Relaxed structures: HfPd9Zn2

In HfPd9Zn2, one Pd atom in 36 (site 2 of 4) was replaced by Ag, In or Pt. All runs used one cell of 48 atoms, in which the atoms and the lattice relaxed.

HfPd9Zn2 (P4/mmm), relaxed in PBEsol:
{"group": "P4/mmm", "cell": {"a": 3.907, "c": 11.539}, "sites": [["Hf", "1a", 0, 0, 0], ["Pd", "1c", 0.5, 0.5, 0], ["Pd", "2e", 0, 0.5, 0.5], ["Pd", "2h", 0.5, 0.5, 0.3345], ["Pd", "4i", 0, 0.5, 0.1715], ["Zn", "2g", 0, 0, 0.3401]]}

Ag substituting for Pd (site 2 of 4) in HfPd9Zn2 (P4/mmm), 1 in 36, relaxed in r2SCAN:
{"group": "Immm", "cell": {"a": 7.866, "b": 7.877, "c": 23.302}, "sites": [["Ag", "2a", 0, 0, 0], ["Hf", "8l", 0, 0.2497, 0.2499], ["Pd", "2b", 0, 0.5, 0.5], ["Pd", "2c", 0, 0, 0.5], ["Pd", "2d", 0, 0.5, 0], ["Pd", "4i", 0, 0, 0.1646], ["Pd", "4i", 0, 0, 0.3355], ["Pd", "4j", 0, 0.5, 0.1648], ["Pd", "4j", 0, 0.5, 0.3345], ["Pd", "8m", 0.2491, 0.5, 0.4166], ["Pd", "8m", 0.2493, 0, 0.4171], ["Pd", "8m", 0.2496, 0, 0.2501], ["Pd", "8n", 0.2492, 0.25, 0], ["Pd", "16o", 0.2495, 0.2501, 0.3354], ["Zn", "8l", 0, 0.2505, 0.4207], ["Zn", "8l", 0, 0.2553, 0.0812]]}

Ag substituting for Pd (site 2 of 4) in HfPd9Zn2 (P4/mmm), 1 in 36, relaxed in PBEsol:
{"group": "Immm", "cell": {"a": 7.818, "b": 7.827, "c": 23.097}, "sites": [["Ag", "2d", 0, 0.5, 0], ["Hf", "8l", 0, 0.2502, 0.2499], ["Pd", "2a", 0, 0, 0], ["Pd", "2b", 0, 0.5, 0.5], ["Pd", "2c", 0, 0, 0.5], ["Pd", "4i", 0, 0, 0.1646], ["Pd", "4i", 0, 0, 0.3347], ["Pd", "4j", 0, 0.5, 0.1642], ["Pd", "4j", 0, 0.5, 0.3358], ["Pd", "8m", 0.2484, 0, 0.4169], ["Pd", "8m", 0.2494, 0.5, 0.2501], ["Pd", "8m", 0.2496, 0.5, 0.4173], ["Pd", "8n", 0.2498, 0.2499, 0], ["Pd", "16o", 0.2496, 0.2499, 0.3357], ["Zn", "8l", 0, 0.2459, 0.0812], ["Zn", "8l", 0, 0.2499, 0.4202]]}

In substituting for Pd (site 2 of 4) in HfPd9Zn2 (P4/mmm), 1 in 36, relaxed in r2SCAN:
{"group": "Immm", "cell": {"a": 7.786, "b": 7.943, "c": 23.432}, "sites": [["Hf", "8l", 0, 0.2509, 0.2501], ["In", "2d", 0, 0.5, 0], ["Pd", "2a", 0, 0, 0], ["Pd", "2b", 0, 0.5, 0.5], ["Pd", "2c", 0, 0, 0.5], ["Pd", "4i", 0, 0, 0.1656], ["Pd", "4i", 0, 0, 0.3348], ["Pd", "4j", 0, 0.5, 0.1662], ["Pd", "4j", 0, 0.5, 0.3351], ["Pd", "8m", 0.2454, 0.5, 0.0834], ["Pd", "8m", 0.2469, 0.5, 0.4171], ["Pd", "8m", 0.2492, 0, 0.2499], ["Pd", "8n", 0.2445, 0.2513, 0], ["Pd", "16o", 0.2488, 0.2496, 0.3353], ["Zn", "8l", 0, 0.2348, 0.084], ["Zn", "8l", 0, 0.2476, 0.4212]]}

In substituting for Pd (site 2 of 4) in HfPd9Zn2 (P4/mmm), 1 in 36, relaxed in PBEsol:
{"group": "Immm", "cell": {"a": 7.751, "b": 7.867, "c": 23.267}, "sites": [["Hf", "8l", 0, 0.2506, 0.25], ["In", "2d", 0, 0.5, 0], ["Pd", "2a", 0, 0, 0], ["Pd", "2b", 0, 0.5, 0.5], ["Pd", "2c", 0, 0, 0.5], ["Pd", "4i", 0, 0, 0.1656], ["Pd", "4i", 0, 0, 0.3346], ["Pd", "4j", 0, 0.5, 0.1655], ["Pd", "4j", 0, 0.5, 0.3354], ["Pd", "8m", 0.2474, 0.5, 0.0831], ["Pd", "8m", 0.2475, 0.5, 0.4174], ["Pd", "8m", 0.25, 0.5, 0.2501], ["Pd", "8n", 0.2459, 0.2507, 0], ["Pd", "16o", 0.2488, 0.2497, 0.3355], ["Zn", "8l", 0, 0.2362, 0.084], ["Zn", "8l", 0, 0.2485, 0.4205]]}

Pt substituting for Pd (site 2 of 4) in HfPd9Zn2 (P4/mmm), 1 in 36, relaxed in r2SCAN:
{"group": "Immm", "cell": {"a": 7.845, "b": 7.873, "c": 23.306}, "sites": [["Hf", "8l", 0, 0.25, 0.2501], ["Pd", "2a", 0, 0, 0], ["Pd", "2b", 0, 0.5, 0.5], ["Pd", "2c", 0, 0, 0.5], ["Pd", "4i", 0, 0, 0.1645], ["Pd", "4i", 0, 0, 0.3359], ["Pd", "4j", 0, 0.5, 0.165], ["Pd", "4j", 0, 0.5, 0.3354], ["Pd", "8m", 0.2489, 0.5, 0.083], ["Pd", "8m", 0.2495, 0, 0.25], ["Pd", "8m", 0.2498, 0.5, 0.4169], ["Pd", "8n", 0.2499, 0.25, 0.5], ["Pd", "16o", 0.25, 0.25, 0.1646], ["Pt", "2d", 0, 0.5, 0], ["Zn", "8l", 0, 0.2495, 0.0796], ["Zn", "8l", 0, 0.2498, 0.4204]]}

Pt substituting for Pd (site 2 of 4) in HfPd9Zn2 (P4/mmm), 1 in 36, relaxed in PBEsol:
{"group": "Immm", "cell": {"a": 7.797, "b": 7.821, "c": 23.111}, "sites": [["Hf", "8l", 0, 0.25, 0.2501], ["Pd", "2b", 0, 0.5, 0.5], ["Pd", "2c", 0, 0, 0.5], ["Pd", "2d", 0, 0.5, 0], ["Pd", "4i", 0, 0, 0.1647], ["Pd", "4i", 0, 0, 0.3356], ["Pd", "4j", 0, 0.5, 0.1643], ["Pd", "4j", 0, 0.5, 0.3361], ["Pd", "8m", 0.249, 0, 0.0828], ["Pd", "8m", 0.2496, 0.5, 0.25], ["Pd", "8m", 0.2497, 0, 0.4172], ["Pd", "8n", 0.2499, 0.2499, 0], ["Pd", "16o", 0.25, 0.25, 0.3357], ["Pt", "2a", 0, 0, 0], ["Zn", "8l", 0, 0.2502, 0.4201], ["Zn", "8l", 0, 0.2508, 0.0801]]}
